Relaxed structures: GaAl2B3N6

One point defect at a time was put into GaAl2B3N6: B vacancy (site 2 of 3); B vacancy (site 3 of 3); N vacancy (next to 2 Al and 2 B). The perfect cell has 36 atoms. Its lattice was held, and the atoms relaxed.

A neutral B vacancy (site 2 of 3) in GaAl2B3N6 (Cm), 36-atom cell, spin-polarized, relaxed in PBEsol (VASP):
35
Lattice="5.2861 -4.2427 0 -5.2861 -4.2427 0 1.7825 0 -6.597" pbc="T T T"
N -0.534 -4.243 -6.583
N 2.628 -7.075 -6.345
N 2.628 -1.411 -6.345
N 3.005 -4.243 -6.22
Al 2.559 -5.66 -5.209
Al -2.7 -4.243 -5.167
Al 2.559 -2.826 -5.209
Al 0.166 -7.077 -4.809
Al 0.153 -4.243 -4.79
Al 0.166 -1.408 -4.809
N 1.089 -5.656 -4.08
N 6.369 -4.243 -4.055
N 1.089 -2.83 -4.08
N 3.861 -5.683 -3.981
N 3.861 -2.802 -3.981
N -1.417 -4.243 -3.934
Ga -1.588 -5.638 -2.759
Ga 3.661 -4.243 -2.837
Ga -1.588 -2.848 -2.759
B -4.077 -4.243 -2.458
B 1.214 -5.713 -2.444
B 1.214 -2.772 -2.444
N 1.997 -7.104 -1.987
N 1.962 -4.243 -1.974
N 1.997 -1.381 -1.987
N -0.105 -5.931 -1.722
N -0.105 -2.554 -1.722
N 5.124 -4.243 -1.629
B -0.345 -7.093 -0.781
B -0.345 -1.392 -0.781
B -2.993 -5.593 -0.47
B -2.993 -2.892 -0.47
B 2.461 -4.243 -0.449
N 3.385 -5.655 -0.129
N 3.385 -2.83 -0.129

A neutral B vacancy (site 3 of 3) in GaAl2B3N6 (Cm), 36-atom cell, spin-polarized, relaxed in PBEsol (VASP):
35
Lattice="5.2861 -4.2427 0 -5.2861 -4.2427 0 1.7825 0 -6.597" pbc="T T T"
N 2.74 -7.117 -6.363
N 2.74 -4.197 -6.363
N 2.056 -1.414 -6.118
Al 2.62 -5.657 -5.243
Al -2.739 -4.237 -5.161
Al 2.548 -2.834 -5.161
Al 0.315 -1.414 -4.944
Al 0.171 -7.072 -4.772
Al 0.171 -4.242 -4.772
N 1.132 -5.657 -4.074
N 3.965 -5.657 -4.069
N 1.079 -8.461 -3.987
N -1.42 -4.295 -3.971
N 1.079 -2.853 -3.987
N 3.866 -2.776 -3.971
Ga 3.692 -4.258 -2.873
Ga -1.594 -2.813 -2.873
Ga -1.618 -5.657 -2.704
B 1.216 -5.657 -2.426
B -4.102 -4.254 -2.441
B 1.184 -2.817 -2.441
N 1.885 -1.414 -2.155
N 1.996 -7.08 -2.005
N 1.996 -4.234 -2.005
N -0.149 -5.657 -1.566
N 5.125 -4.269 -1.626
N -0.161 -2.803 -1.626
B -0.469 -1.414 -0.786
B -0.311 -7.207 -0.723
B -0.311 -4.107 -0.723
B 2.401 -4.253 -0.511
B -2.885 -2.818 -0.511
N 3.214 -5.657 -0.224
N -1.727 -3.892 -0.024
N 3.559 -3.179 -0.024

A neutral N vacancy (next to 2 Al and 2 B) in GaAl2B3N6 (Cm), 36-atom cell, spin-polarized, relaxed in PBEsol (VASP):
35
Lattice="5.2861 -4.2427 0 -5.2861 -4.2427 0 1.7825 0 -6.597" pbc="T T T"
N 2.679 -7.115 -6.349
N 2.679 -4.199 -6.349
Al -2.721 -4.398 -5.293
Al 2.565 -2.673 -5.293
Al 2.58 -5.657 -5.185
Al 0.192 -7.081 -4.76
Al 0.192 -4.233 -4.76
Al 0.216 -1.414 -4.816
N 1.103 -5.657 -4.043
N 3.896 -5.657 -3.998
N -4.185 -4.252 -4.016
N -1.438 -4.25 -4.021
N 1.101 -2.819 -4.016
N 3.848 -2.821 -4.021
Ga 3.663 -4.232 -2.855
Ga -1.623 -2.839 -2.855
Ga -1.613 -5.657 -2.836
B 1.201 -5.657 -2.45
B -4.072 -4.275 -2.396
B 1.214 -2.796 -2.397
N 1.972 -7.092 -1.985
N 1.972 -4.221 -1.985
N 2.002 -1.414 -1.878
N -0.148 -5.657 -1.613
N 5.101 -4.287 -1.551
N -0.185 -2.784 -1.551
B -0.333 -7.087 -0.757
B -0.333 -4.227 -0.757
B -0.606 -1.414 -0.777
B 2.314 -4.275 -0.497
B -2.972 -2.796 -0.497
B -2.633 -5.657 -0.436
N 3.183 -5.657 -0.164
N -1.856 -4.262 -0.1
N 3.43 -2.809 -0.1
